Relaxed structures: TlInClBr

In TlInClBr, a fraction x of the Cl atoms was replaced by I. Every composition used one cell of 16 atoms with 4 of these sites, and the atoms and the lattice relaxed.

TlInClBr (P4mm), relaxed in PBE (VASP):
{"group": "P4mm", "cell": {"a": 3.968, "c": 8.006}, "sites": [["Br", "1b", 0.5, 0.5, 0.2699], ["Cl", "1b", 0.5, 0.5, 0.769], ["In", "1a", 0, 0, 0.4907], ["Tl", "1a", 0, 0, 0.9704]]}

Tl2In2IClBr2 (P4mm), relaxed in PBE (VASP):
{"group": "P4mm", "cell": {"a": 5.769, "c": 8.47}, "sites": [["Br", "1a", 0, 0, 0.7483], ["Br", "1b", 0.5, 0.5, 0.7056], ["Cl", "1b", 0.5, 0.5, 0.1774], ["I", "1a", 0, 0, 0.2599], ["In", "2c", 0, 0.5, 0.5346], ["Tl", "2c", 0, 0.5, 0.0198]]}

TlInIBr (P4mm), relaxed in PBE (VASP):
{"group": "P4mm", "cell": {"a": 4.168, "c": 8.353}, "sites": [["Br", "1b", 0.5, 0.5, 0.2331], ["I", "1b", 0.5, 0.5, 0.7319], ["In", "1a", 0, 0, 0.5035], ["Tl", "1a", 0, 0, 0.0315]]}
